Relaxed structures: HfTiN2

The amount of C in HfTiN2 was varied, by putting it in place of one N atom in cells of 36, 16 and 8 atoms. In each cell the atoms and the lattice relaxed.

HfTiN2 (P-3m1), relaxed in r2SCAN (VASP):
{"group": "P-3m1", "cell": {"a": 3.08, "c": 5.349}, "sites": [["Hf", "1a", 0, 0, 0], ["N", "2d", "1/3", "2/3", 0.7418], ["Ti", "1b", 0, 0, 0.5]]}

C substituting for N in HfTiN2 (P-3m1), 5.56% C, relaxed in r2SCAN (VASP):
{"group": "R3m", "cell": {"a": 9.269, "c": 16.03}, "sites": [["C", "3a", 0, 0, 0.1983], ["Hf", "9b", 0.2213, 0.1107, 0.111], ["Hf", "9b", 0.222, 0.111, 0.7777], ["Hf", "9b", 0.2221, 0.4443, 0.1113], ["N", "3a", 0, 0, 0.5302], ["N", "3a", 0, 0, 0.8638], ["N", "9b", 0.1104, 0.2207, 0.6912], ["N", "9b", 0.1108, 0.5554, 0.0257], ["N", "9b", 0.111, 0.2219, 0.0255], ["N", "18c", 0.0016, 0.3336, 0.5303], ["Ti", "9b", 0.2189, 0.1095, 0.2776], ["Ti", "9b", 0.2208, 0.1104, 0.611], ["Ti", "9b", 0.2215, 0.1107, 0.9443]]}

C substituting for N in HfTiN2 (P-3m1), 5.56% C, relaxed in PBEsol (Quantum ESPRESSO):
{"group": "R3m", "cell": {"a": 9.154, "c": 16.108}, "sites": [["C", "3a", 0, 0, 0.1993], ["Hf", "9b", 0.222, 0.111, 0.7777], ["Hf", "9b", 0.2222, 0.1111, 0.111], ["Hf", "9b", 0.2222, 0.4444, 0.1112], ["N", "3a", 0, 0, 0.5319], ["N", "3a", 0, 0, 0.8655], ["N", "9b", 0.1104, 0.2208, 0.6896], ["N", "9b", 0.1108, 0.5554, 0.0239], ["N", "9b", 0.1108, 0.2216, 0.024], ["N", "18c", 0.0014, 0.3335, 0.532], ["Ti", "9b", 0.2198, 0.1099, 0.2777], ["Ti", "9b", 0.221, 0.1105, 0.611], ["Ti", "9b", 0.2217, 0.1108, 0.9444]]}

C substituting for N in HfTiN2 (P-3m1), 12.5% C, relaxed in r2SCAN (VASP):
{"group": "P3m1", "cell": {"a": 6.203, "c": 5.339}, "sites": [["C", "1b", "1/3", "2/3", 0.2621], ["Hf", "1c", "2/3", "1/3", 0.0007], ["Hf", "3d", 0.167, 0.3341, 0.9999], ["N", "1a", 0, 0, 0.7429], ["N", "3d", 0.3329, 0.1664, 0.2566], ["N", "3d", 0.5009, 0.0019, 0.743], ["Ti", "1c", "2/3", "1/3", 0.5006], ["Ti", "3d", 0.169, 0.3381, 0.4984]]}

C substituting for N in HfTiN2 (P-3m1), 12.5% C, relaxed in PBEsol (Quantum ESPRESSO):
{"group": "P3m1", "cell": {"a": 6.127, "c": 5.361}, "sites": [["C", "1a", 0, 0, 0.2653], ["Hf", "1b", "1/3", "2/3", 0.0005], ["Hf", "3d", 0.3331, 0.1666, 0.9998], ["N", "1c", "2/3", "1/3", 0.7379], ["N", "3d", 0.1674, 0.3347, 0.7379], ["N", "3d", 0.5001, 0.0003, 0.2621], ["Ti", "1b", "1/3", "2/3", 0.5002], ["Ti", "3d", 0.3298, 0.1649, 0.4989]]}

C substituting for N in HfTiN2 (P-3m1), 25% C, relaxed in r2SCAN (VASP):
8
Lattice="3.1153 0 0 -1.5576 2.6979 0 0 0 10.7117" pbc="T T T"
C 1.558 0.899 1.401
Ti 0 0 2.659
N 0 1.799 4.051
Hf 0 0 5.361
N 1.558 0.899 6.729
Ti 0 0 8.022
N 0 1.799 9.274
Hf 0 0 10.705

C substituting for N in HfTiN2 (P-3m1), 25% C, relaxed in PBEsol (Quantum ESPRESSO):
8
Lattice="3.0817 0 0 -1.5409 2.6689 0 0 0 10.732" pbc="T T T"
C 1.541 0.89 1.42
Ti 0 0 2.671
N 0 1.779 4.02
Hf 0 0 5.37
N 1.541 0.89 6.768
Ti 0 0 8.042
N 0 1.779 9.279
Hf 0 0 10.725

C substituting for N in HfTiN2 (P-3m1), 25% C, relaxed in PBE (GPAW):
8
Lattice="3.1203 0 0 -1.5602 2.7023 0 0 0 10.8423" pbc="T T T"
C 1.56 0.901 1.432
Ti 0 0 2.692
N 0 1.802 4.071
Hf 0 0 5.424
N 1.56 0.901 6.831
Ti 0 0 8.125
N 0 1.802 9.378
Hf 0 0 10.838
